Computed properties of Cs3KAg4F12 (P422)

Cs3KAg4F12 was modelled from CsAgF3 (I4/mcm) by replacing 25% of the Cs by K in an ordered pattern.

Quantum ESPRESSO relaxed the cell in PBEsol, with GBRV 1.5 ultrasoft PBEsol pseudopotentials, cutoffs of 50 Ry for the orbitals and 400 Ry for the density, and Gaussian smearing of 0.1 eV. A copy was also relaxed with the machine-learned potential SevenNet-l3i5.

Computing times, on virtual CPUs of a shared Intel Xeon server
Method | k-points | One run
PBEsol (Quantum ESPRESSO) | 5×5×4 | 1.9 min on 12 CPUs
LAK (VASP) | 5×5×4 | not given
SevenNet-l3i5 | n/a | under 1 s on 1 CPU
One run is the wall time to compute the 20-atom cell from scratch, at fixed geometry with those k-points, plus any analysis of its bands, orbitals and charges, which differs between methods.

The density of states is a broadened average over interpolated bands, and can be 20% or more from the value at the Fermi level itself.

{"space_group": "P422 (No. 89)", "abc_angstrom": [6.241, 6.241, 8.672], "angles": [90, 90, 90], "sites": [["F", "8p", 0.2563, 0.2335, 0.2441], ["F", "2e", 0, 0.5, 0], ["F", "2f", 0, 0.5, 0.5], ["Ag", "4i", 0, 0.5, 0.2483], ["K", "1a", 0, 0, 0], ["Cs", "1d", 0.5, 0.5, 0.5], ["Cs", "1b", 0, 0, 0.5], ["Cs", "1c", 0.5, 0.5, 0]]}

At 0 K, SevenNet-l3i5 finds no imaginary vibration in a supercell of 80 atoms. Local-orbital LDA in the program SIESTA relaxes the crystal into a higher symmetry, or very nearly so.

Method | Formation energy (eV/atom) | Volume per atom (Å³) | Bulk modulus (GPa) | Density of states within 0.4 eV of E_F (states/eV per atom)
PBEsol | −1.871 | 16.89 | n/a | 0.26
SevenNet-l3i5 | −1.911 | 18.12 | 23 | n/a

It has no band gap in PBEsol, and the states at the Fermi level are mainly Ag d and F p.